Trigonal SnSb7 from first principles

SnSb7 was derived from Sb (R-3m) by replacing 12.5% of the Sb by Bi in an ordered pattern, then replacing Bi by Sn.

How was it computed?
PBE: plane-wave DFT (VASP), gave the structure
MACE-MPA-0: machine-learned potential, relaxed for itself
r2SCAN+D3(BJ): meta-GGA DFT (VASP), relaxed for itself

Computing times, on virtual CPUs of a shared server
Method | k-points | One run
PBE (VASP) | 6×6×6 | 2.1 min on 1 CPU
r2SCAN+D3(BJ) (VASP) | 6×6×6 | 2.2 min on 1 CPU
MACE-MPA-0 | n/a | under 1 s on 1 CPU
One run is the wall time to compute the 8-atom cell from scratch, at fixed geometry with those k-points, plus any analysis of its bands, orbitals and charges, which differs between methods.

The density of states is a broadened average over interpolated bands, and can be 20% or more from the value at the Fermi level itself. PBE: This metal's shear constants change too much with the k-mesh or smearing to give.

Where are the atoms?
The crystal is trigonal (R3m). Its primitive cell in POSCAR format:
SnSb7
1.0
0 5.0045 3.8876
-4.334 -2.5022 3.8876
4.334 -2.5022 3.8876
Sn Sb
1 7
Direct
0.2559 0.2559 0.2559
0.7717 0.7717 0.2666
0.7717 0.2666 0.7717
0.2666 0.7717 0.7717
0.7347 0.7347 0.7347
0.2344 0.2344 0.7305
0.2344 0.7305 0.2344
0.7305 0.2344 0.2344

What does the calculation predict?
Formation energy (eV/atom): PBE gives 0.009, MACE-MPA-0 gives 0.007
Volume per atom (Å³): PBE gives 31.62, MACE-MPA-0 gives 32.26, r2SCAN+D3(BJ) gives 30.21
Bulk modulus (GPa): PBE gives 32, MACE-MPA-0 gives 33, r2SCAN+D3(BJ) gives 38
Density of states at E_F (states/eV per atom): PBE gives 0.33, r2SCAN+D3(BJ) gives 0.29
Highest phonon at Γ (cm⁻¹): PBE gives 143, MACE-MPA-0 gives 157, r2SCAN+D3(BJ) gives 149

It has no band gap in PBE, and the states at the Fermi level are mainly Sb p.

What is known of its stability?
At 0 K, PBE finds no imaginary vibration at the zone centre.